Relaxed structures: SnSi7C8

Biaxial strain was applied to SnSi7C8 in the (0001) plane. Positive strain is tensile. Indices refer to the conventional cell of the ordered crystal (R3m). The atoms and the rest of the lattice relaxed, so that the only stress is the imposed one.

SnSi7C8 (R3m), -1% biaxial strain in the (0001) plane, relaxed in r2SCAN (VASP):
{"group": "R3m", "cell": {"a": 3.108, "c": 62.003}, "sites": [["C", "3a", 0, 0, 0.034], ["C", "3a", 0, 0, 0.1556], ["C", "3a", 0, 0, 0.2762], ["C", "3a", 0, 0, 0.4483], ["C", "3a", 0, 0, 0.5294], ["C", "3a", 0, 0, 0.6604], ["C", "3a", 0, 0, 0.7411], ["C", "3a", 0, 0, 0.9032], ["Si", "3a", 0, 0, 0.0035], ["Si", "3a", 0, 0, 0.1251], ["Si", "3a", 0, 0, 0.2466], ["Si", "3a", 0, 0, 0.4179], ["Si", "3a", 0, 0, 0.499], ["Si", "3a", 0, 0, 0.7108], ["Si", "3a", 0, 0, 0.8728], ["Sn", "3a", 0, 0, 0.625]]}

SnSi7C8 (R3m), -1% biaxial strain in the (0001) plane, relaxed in PBEsol (VASP):
{"group": "R3m", "cell": {"a": 3.108, "c": 62.02}, "sites": [["C", "3a", 0, 0, 0.0967], ["C", "3a", 0, 0, 0.2589], ["C", "3a", 0, 0, 0.3397], ["C", "3a", 0, 0, 0.4706], ["C", "3a", 0, 0, 0.5517], ["C", "3a", 0, 0, 0.7237], ["C", "3a", 0, 0, 0.8444], ["C", "3a", 0, 0, 0.966], ["Si", "3a", 0, 0, 0.1271], ["Si", "3a", 0, 0, 0.2893], ["Si", "3a", 0, 0, 0.501], ["Si", "3a", 0, 0, 0.5821], ["Si", "3a", 0, 0, 0.7533], ["Si", "3a", 0, 0, 0.8749], ["Si", "3a", 0, 0, 0.9966], ["Sn", "3a", 0, 0, 0.3749]]}

SnSi7C8 (R3m), +1% biaxial strain in the (0001) plane, relaxed in r2SCAN (VASP):
{"group": "R3m", "cell": {"a": 3.171, "c": 61.75}, "sites": [["C", "3a", 0, 0, 0.034], ["C", "3a", 0, 0, 0.1557], ["C", "3a", 0, 0, 0.2765], ["C", "3a", 0, 0, 0.4483], ["C", "3a", 0, 0, 0.5295], ["C", "3a", 0, 0, 0.6604], ["C", "3a", 0, 0, 0.7412], ["C", "3a", 0, 0, 0.9034], ["Si", "3a", 0, 0, 0.0033], ["Si", "3a", 0, 0, 0.1251], ["Si", "3a", 0, 0, 0.2467], ["Si", "3a", 0, 0, 0.4178], ["Si", "3a", 0, 0, 0.499], ["Si", "3a", 0, 0, 0.7106], ["Si", "3a", 0, 0, 0.8728], ["Sn", "3a", 0, 0, 0.6247]]}

SnSi7C8 (R3m), +1% biaxial strain in the (0001) plane, relaxed in PBEsol (VASP):
{"group": "R3m", "cell": {"a": 3.171, "c": 61.725}, "sites": [["C", "3a", 0, 0, 0.034], ["C", "3a", 0, 0, 0.1558], ["C", "3a", 0, 0, 0.2766], ["C", "3a", 0, 0, 0.4484], ["C", "3a", 0, 0, 0.5296], ["C", "3a", 0, 0, 0.6603], ["C", "3a", 0, 0, 0.7412], ["C", "3a", 0, 0, 0.9035], ["Si", "3a", 0, 0, 0.0033], ["Si", "3a", 0, 0, 0.125], ["Si", "3a", 0, 0, 0.2467], ["Si", "3a", 0, 0, 0.4177], ["Si", "3a", 0, 0, 0.499], ["Si", "3a", 0, 0, 0.7105], ["Si", "3a", 0, 0, 0.8728], ["Sn", "3a", 0, 0, 0.6248]]}

SnSi7C8 (R3m), +2% biaxial strain in the (0001) plane, relaxed in r2SCAN (VASP):
{"group": "R3m", "cell": {"a": 3.202, "c": 61.63}, "sites": [["C", "3a", 0, 0, 0.034], ["C", "3a", 0, 0, 0.1558], ["C", "3a", 0, 0, 0.2766], ["C", "3a", 0, 0, 0.4484], ["C", "3a", 0, 0, 0.5296], ["C", "3a", 0, 0, 0.6603], ["C", "3a", 0, 0, 0.7412], ["C", "3a", 0, 0, 0.9035], ["Si", "3a", 0, 0, 0.0032], ["Si", "3a", 0, 0, 0.125], ["Si", "3a", 0, 0, 0.2467], ["Si", "3a", 0, 0, 0.4177], ["Si", "3a", 0, 0, 0.499], ["Si", "3a", 0, 0, 0.7105], ["Si", "3a", 0, 0, 0.8728], ["Sn", "3a", 0, 0, 0.6246]]}

SnSi7C8 (R3m), +2% biaxial strain in the (0001) plane, relaxed in PBEsol (VASP):
{"group": "R3m", "cell": {"a": 3.203, "c": 61.582}, "sites": [["C", "3a", 0, 0, 0.0964], ["C", "3a", 0, 0, 0.2588], ["C", "3a", 0, 0, 0.3397], ["C", "3a", 0, 0, 0.4704], ["C", "3a", 0, 0, 0.5516], ["C", "3a", 0, 0, 0.7233], ["C", "3a", 0, 0, 0.8442], ["C", "3a", 0, 0, 0.966], ["Si", "3a", 0, 0, 0.1272], ["Si", "3a", 0, 0, 0.2895], ["Si", "3a", 0, 0, 0.5011], ["Si", "3a", 0, 0, 0.5823], ["Si", "3a", 0, 0, 0.7533], ["Si", "3a", 0, 0, 0.875], ["Si", "3a", 0, 0, 0.9968], ["Sn", "3a", 0, 0, 0.3753]]}

SnSi7C8 (R3m), +2% biaxial strain in the (0001) plane, other dimensions held, relaxed in r2SCAN (VASP):
{"group": "R3m", "cell": {"a": 3.202, "c": 61.874}, "sites": [["C", "3a", 0, 0, 0.034], ["C", "3a", 0, 0, 0.1558], ["C", "3a", 0, 0, 0.2766], ["C", "3a", 0, 0, 0.4484], ["C", "3a", 0, 0, 0.5296], ["C", "3a", 0, 0, 0.6603], ["C", "3a", 0, 0, 0.7412], ["C", "3a", 0, 0, 0.9035], ["Si", "3a", 0, 0, 0.0033], ["Si", "3a", 0, 0, 0.125], ["Si", "3a", 0, 0, 0.2467], ["Si", "3a", 0, 0, 0.4178], ["Si", "3a", 0, 0, 0.499], ["Si", "3a", 0, 0, 0.7106], ["Si", "3a", 0, 0, 0.8729], ["Sn", "3a", 0, 0, 0.6246]]}

SnSi7C8 (R3m), +2% biaxial strain in the (0001) plane, other dimensions held, relaxed in PBEsol (VASP):
{"group": "R3m", "cell": {"a": 3.203, "c": 61.87}, "sites": [["C", "3a", 0, 0, 0.0965], ["C", "3a", 0, 0, 0.2588], ["C", "3a", 0, 0, 0.3397], ["C", "3a", 0, 0, 0.4704], ["C", "3a", 0, 0, 0.5516], ["C", "3a", 0, 0, 0.7234], ["C", "3a", 0, 0, 0.8442], ["C", "3a", 0, 0, 0.966], ["Si", "3a", 0, 0, 0.1272], ["Si", "3a", 0, 0, 0.2895], ["Si", "3a", 0, 0, 0.501], ["Si", "3a", 0, 0, 0.5823], ["Si", "3a", 0, 0, 0.7533], ["Si", "3a", 0, 0, 0.875], ["Si", "3a", 0, 0, 0.9968], ["Sn", "3a", 0, 0, 0.3753]]}
